Relaxed structures: Zr4AuN3

In Zr4AuN3, one N atom in 18 (site 2 of 2) was replaced by C, F or S. All runs used one cell of 48 atoms, in which the atoms and the lattice relaxed.

Zr4AuN3 (P63/mmc), relaxed in r2SCAN:
{"group": "P6_3/mmc", "cell": {"a": 3.267, "c": 24.668}, "sites": [["Au", "2d", "1/3", "2/3", 0.75], ["N", "2a", 0, 0, 0], ["N", "4f", "1/3", "2/3", 0.1068], ["Zr", "4e", 0, 0, 0.1578], ["Zr", "4f", "1/3", "2/3", 0.5546]]}

Zr4AuN3 (P63/mmc), relaxed in PBEsol:
{"group": "P6_3/mmc", "cell": {"a": 3.237, "c": 24.506}, "sites": [["Au", "2c", "1/3", "2/3", 0.25], ["N", "2a", 0, 0, 0], ["N", "4f", "1/3", "2/3", 0.6072], ["Zr", "4e", 0, 0, 0.1576], ["Zr", "4f", "1/3", "2/3", 0.0544]]}

Zr4AuN3 (P63/mmc), relaxed in HSE06:
{"group": "P6_3/mmc", "cell": {"a": 3.249, "c": 24.66}, "sites": [["Au", "2c", "1/3", "2/3", 0.25], ["N", "2a", 0, 0, 0], ["N", "4f", "1/3", "2/3", 0.6064], ["Zr", "4e", 0, 0, 0.1569], ["Zr", "4f", "1/3", "2/3", 0.0544]]}

C substituting for N (site 2 of 2) in Zr4AuN3 (P63/mmc), 1 in 18, relaxed in r2SCAN:
{"group": "P31m", "cell": {"a": 5.659, "c": 24.731}, "sites": [["Au", "1a", 0, 0, 0.2495], ["Au", "2b", "1/3", "2/3", 0.2495], ["Au", "3c", 0, 0.3328, 0.751], ["C", "1a", 0, 0, 0.6075], ["N", "1a", 0, 0, 0.8936], ["N", "2b", "1/3", "2/3", 0.6069], ["N", "2b", "1/3", "2/3", 0.8937], ["N", "3c", 0, 0.3332, 0.1067], ["N", "3c", 0, 0.3336, 0.393], ["N", "3c", 0, 0.6668, 0.0001], ["N", "3c", 0, 0.6676, 0.499], ["Zr", "1a", 0, 0, 0.0546], ["Zr", "1a", 0, 0, 0.4447], ["Zr", "2b", "1/3", "2/3", 0.0546], ["Zr", "2b", "1/3", "2/3", 0.4451], ["Zr", "3c", 0, 0.3307, 0.5544], ["Zr", "3c", 0, 0.3332, 0.9457], ["Zr", "3c", 0, 0.666, 0.6583], ["Zr", "3c", 0, 0.6666, 0.8426], ["Zr", "3c", 0, 0.6667, 0.1576], ["Zr", "3c", 0, 0.6669, 0.3417]]}

C substituting for N (site 2 of 2) in Zr4AuN3 (P63/mmc), 1 in 18, relaxed in PBEsol:
{"group": "P31m", "cell": {"a": 5.608, "c": 24.569}, "sites": [["Au", "1a", 0, 0, 0.2495], ["Au", "2b", "1/3", "2/3", 0.2495], ["Au", "3c", 0, 0.3324, 0.751], ["C", "1a", 0, 0, 0.6076], ["N", "1a", 0, 0, 0.8932], ["N", "2b", "1/3", "2/3", 0.6073], ["N", "2b", "1/3", "2/3", 0.8933], ["N", "3c", 0, 0.3333, 0.107], ["N", "3c", 0, 0.3336, 0.3926], ["N", "3c", 0, 0.6667, 0.0001], ["N", "3c", 0, 0.6676, 0.4991], ["Zr", "1a", 0, 0, 0.0545], ["Zr", "1a", 0, 0, 0.4449], ["Zr", "2b", "1/3", "2/3", 0.0544], ["Zr", "2b", "1/3", "2/3", 0.4452], ["Zr", "3c", 0, 0.3318, 0.5542], ["Zr", "3c", 0, 0.3333, 0.9458], ["Zr", "3c", 0, 0.6654, 0.6581], ["Zr", "3c", 0, 0.6666, 0.8428], ["Zr", "3c", 0, 0.6667, 0.1574], ["Zr", "3c", 0, 0.6669, 0.342]]}

C substituting for N (site 2 of 2) in Zr4AuN3 (P63/mmc), 1 in 18, relaxed in HSE06:
{"group": "P31m", "cell": {"a": 5.631, "c": 24.704}, "sites": [["Au", "1a", 0, 0, 0.2494], ["Au", "2b", "1/3", "2/3", 0.2495], ["Au", "3c", 0, 0.3328, 0.751], ["C", "1a", 0, 0, 0.6071], ["N", "1a", 0, 0, 0.8939], ["N", "2b", "1/3", "2/3", 0.6066], ["N", "2b", "1/3", "2/3", 0.894], ["N", "3c", 0, 0.3331, 0.1063], ["N", "3c", 0, 0.3336, 0.3934], ["N", "3c", 0, 0.6668, 0.0001], ["N", "3c", 0, 0.6676, 0.499], ["Zr", "1a", 0, 0, 0.0544], ["Zr", "1a", 0, 0, 0.4448], ["Zr", "2b", "1/3", "2/3", 0.0543], ["Zr", "2b", "1/3", "2/3", 0.4453], ["Zr", "3c", 0, 0.3306, 0.5542], ["Zr", "3c", 0, 0.3332, 0.9459], ["Zr", "3c", 0, 0.666, 0.6576], ["Zr", "3c", 0, 0.6666, 0.8434], ["Zr", "3c", 0, 0.6667, 0.1567], ["Zr", "3c", 0, 0.6669, 0.3426]]}

F substituting for N (site 2 of 2) in Zr4AuN3 (P63/mmc), 1 in 18, relaxed in r2SCAN:
{"group": "P31m", "cell": {"a": 5.688, "c": 24.572}, "sites": [["Au", "1a", 0, 0, 0.2501], ["Au", "2b", "1/3", "2/3", 0.2499], ["Au", "3c", 0, 0.3242, 0.7505], ["F", "1a", 0, 0, 0.5977], ["N", "1a", 0, 0, 0.8937], ["N", "2b", "1/3", "2/3", 0.6081], ["N", "2b", "1/3", "2/3", 0.8931], ["N", "3c", 0, 0.3306, 0.3923], ["N", "3c", 0, 0.334, 0.1069], ["N", "3c", 0, 0.6666, 0.0001], ["N", "3c", 0, 0.6722, 0.5006], ["Zr", "1a", 0, 0, 0.0545], ["Zr", "1a", 0, 0, 0.4473], ["Zr", "2b", "1/3", "2/3", 0.0547], ["Zr", "2b", "1/3", "2/3", 0.4435], ["Zr", "3c", 0, 0.3341, 0.9456], ["Zr", "3c", 0, 0.3653, 0.5524], ["Zr", "3c", 0, 0.6384, 0.6619], ["Zr", "3c", 0, 0.6664, 0.8426], ["Zr", "3c", 0, 0.6666, 0.3418], ["Zr", "3c", 0, 0.6667, 0.1579]]}

F substituting for N (site 2 of 2) in Zr4AuN3 (P63/mmc), 1 in 18, relaxed in PBEsol:
{"group": "P31m", "cell": {"a": 5.636, "c": 24.424}, "sites": [["Au", "1a", 0, 0, 0.2501], ["Au", "2b", "1/3", "2/3", 0.2499], ["Au", "3c", 0, 0.324, 0.7504], ["F", "1a", 0, 0, 0.5988], ["N", "1a", 0, 0, 0.8934], ["N", "2b", "1/3", "2/3", 0.6079], ["N", "2b", "1/3", "2/3", 0.8928], ["N", "3c", 0, 0.331, 0.3919], ["N", "3c", 0, 0.3337, 0.1073], ["N", "3c", 0, 0.6667, 0.0002], ["N", "3c", 0, 0.6723, 0.5006], ["Zr", "1a", 0, 0, 0.0544], ["Zr", "1a", 0, 0, 0.447], ["Zr", "2b", "1/3", "2/3", 0.0546], ["Zr", "2b", "1/3", "2/3", 0.4439], ["Zr", "3c", 0, 0.334, 0.9458], ["Zr", "3c", 0, 0.3636, 0.5522], ["Zr", "3c", 0, 0.6398, 0.6615], ["Zr", "3c", 0, 0.6661, 0.8429], ["Zr", "3c", 0, 0.6664, 0.3421], ["Zr", "3c", 0, 0.6666, 0.1577]]}

F substituting for N (site 2 of 2) in Zr4AuN3 (P63/mmc), 1 in 18, relaxed in HSE06:
{"group": "P31m", "cell": {"a": 5.659, "c": 24.548}, "sites": [["Au", "1a", 0, 0, 0.25], ["Au", "2b", "1/3", "2/3", 0.2499], ["Au", "3c", 0, 0.3244, 0.7503], ["F", "1a", 0, 0, 0.5979], ["N", "1a", 0, 0, 0.8941], ["N", "2b", "1/3", "2/3", 0.608], ["N", "2b", "1/3", "2/3", 0.8934], ["N", "3c", 0, 0.3304, 0.3928], ["N", "3c", 0, 0.3339, 0.1064], ["N", "3c", 0, 0.6666, 0], ["N", "3c", 0, 0.6724, 0.5008], ["Zr", "1a", 0, 0, 0.0542], ["Zr", "1a", 0, 0, 0.4476], ["Zr", "2b", "1/3", "2/3", 0.0545], ["Zr", "2b", "1/3", "2/3", 0.4436], ["Zr", "3c", 0, 0.3343, 0.9457], ["Zr", "3c", 0, 0.3658, 0.5523], ["Zr", "3c", 0, 0.638, 0.6611], ["Zr", "3c", 0, 0.6663, 0.8434], ["Zr", "3c", 0, 0.6663, 0.157], ["Zr", "3c", 0, 0.6665, 0.3427]]}

S substituting for N (site 2 of 2) in Zr4AuN3 (P63/mmc), 1 in 18, relaxed in r2SCAN:
{"group": "P31m", "cell": {"a": 5.702, "c": 24.699}, "sites": [["Au", "1a", 0, 0, 0.2491], ["Au", "2b", "1/3", "2/3", 0.2491], ["Au", "3c", 0, 0.3237, 0.7531], ["N", "1a", 0, 0, 0.895], ["N", "2b", "1/3", "2/3", 0.6062], ["N", "2b", "1/3", "2/3", 0.8947], ["N", "3c", 0, 0.3326, 0.3907], ["N", "3c", 0, 0.3333, 0.107], ["N", "3c", 0, 0.6667, 0.0009], ["N", "3c", 0, 0.6675, 0.4973], ["S", "1a", 0, 0, 0.6107], ["Zr", "1a", 0, 0, 0.0549], ["Zr", "1a", 0, 0, 0.4448], ["Zr", "2b", "1/3", "2/3", 0.0551], ["Zr", "2b", "1/3", "2/3", 0.4419], ["Zr", "3c", 0, 0.3338, 0.9467], ["Zr", "3c", 0, 0.355, 0.5508], ["Zr", "3c", 0, 0.6345, 0.6618], ["Zr", "3c", 0, 0.6661, 0.8444], ["Zr", "3c", 0, 0.6666, 0.1575], ["Zr", "3c", 0, 0.6676, 0.3403]]}

S substituting for N (site 2 of 2) in Zr4AuN3 (P63/mmc), 1 in 18, relaxed in PBEsol:
{"group": "P31m", "cell": {"a": 5.649, "c": 24.542}, "sites": [["Au", "1a", 0, 0, 0.249], ["Au", "2b", "1/3", "2/3", 0.249], ["Au", "3c", 0, 0.3221, 0.753], ["N", "1a", 0, 0, 0.8947], ["N", "2b", "1/3", "2/3", 0.6061], ["N", "2b", "1/3", "2/3", 0.8944], ["N", "3c", 0, 0.3327, 0.3905], ["N", "3c", 0, 0.3333, 0.1073], ["N", "3c", 0, 0.6666, 0.0009], ["N", "3c", 0, 0.6678, 0.4974], ["S", "1a", 0, 0, 0.6115], ["Zr", "1a", 0, 0, 0.0547], ["Zr", "1a", 0, 0, 0.4446], ["Zr", "2b", "1/3", "2/3", 0.0549], ["Zr", "2b", "1/3", "2/3", 0.4424], ["Zr", "3c", 0, 0.3337, 0.9469], ["Zr", "3c", 0, 0.3523, 0.5508], ["Zr", "3c", 0, 0.6331, 0.6613], ["Zr", "3c", 0, 0.6657, 0.8446], ["Zr", "3c", 0, 0.6665, 0.1573], ["Zr", "3c", 0, 0.6673, 0.3407]]}

S substituting for N (site 2 of 2) in Zr4AuN3 (P63/mmc), 1 in 18, relaxed in HSE06:
{"group": "P31m", "cell": {"a": 5.671, "c": 24.677}, "sites": [["Au", "1a", 0, 0, 0.2491], ["Au", "2b", "1/3", "2/3", 0.2492], ["Au", "3c", 0, 0.324, 0.7529], ["N", "1a", 0, 0, 0.8955], ["N", "2b", "1/3", "2/3", 0.606], ["N", "2b", "1/3", "2/3", 0.8951], ["N", "3c", 0, 0.3324, 0.3912], ["N", "3c", 0, 0.3333, 0.1065], ["N", "3c", 0, 0.6666, 0.0009], ["N", "3c", 0, 0.6676, 0.4974], ["S", "1a", 0, 0, 0.61], ["Zr", "1a", 0, 0, 0.0548], ["Zr", "1a", 0, 0, 0.4452], ["Zr", "2b", "1/3", "2/3", 0.0549], ["Zr", "2b", "1/3", "2/3", 0.442], ["Zr", "3c", 0, 0.334, 0.9469], ["Zr", "3c", 0, 0.3555, 0.5508], ["Zr", "3c", 0, 0.6346, 0.6607], ["Zr", "3c", 0, 0.666, 0.8452], ["Zr", "3c", 0, 0.6666, 0.1567], ["Zr", "3c", 0, 0.6677, 0.3412]]}
